Relaxed structures: NbReS4

Biaxial strain was applied to a sheet of NbReS4 in its plane. Positive strain is tensile. Only the atoms relaxed in the strained cells.

A sheet of NbReS4, +0.8% biaxial strain in its plane, relaxed in PBE (VASP):
6
Lattice="5.6062 0 0 0 3.235 0 0 0 16.1269" pbc="T T F"
S 1.911 0 6.474
S 4.625 1.618 6.522
Re 3.715 0 8.063
Nb 0.931 1.618 8.063
S 4.625 1.618 9.605
S 1.911 0 9.653

A sheet of NbReS4, +1.6% biaxial strain in its plane, relaxed in PBE (VASP):
6
Lattice="5.6507 0 0 0 3.2607 0 0 0 16.1269" pbc="T T F"
S 1.927 0 6.483
S 4.66 1.63 6.531
Re 3.744 0 8.063
Nb 0.939 1.63 8.063
S 1.927 0 9.644
S 4.66 1.63 9.596

A sheet of NbReS4, +2.4% biaxial strain in its plane, relaxed in PBE (VASP):
6
Lattice="5.6952 0 0 0 3.2864 0 0 0 16.1269" pbc="T T F"
S 1.944 0 6.492
S 4.696 1.643 6.539
Re 3.773 0 8.063
Nb 0.946 1.643 8.063
S 1.944 0 9.635
S 4.696 1.643 9.588
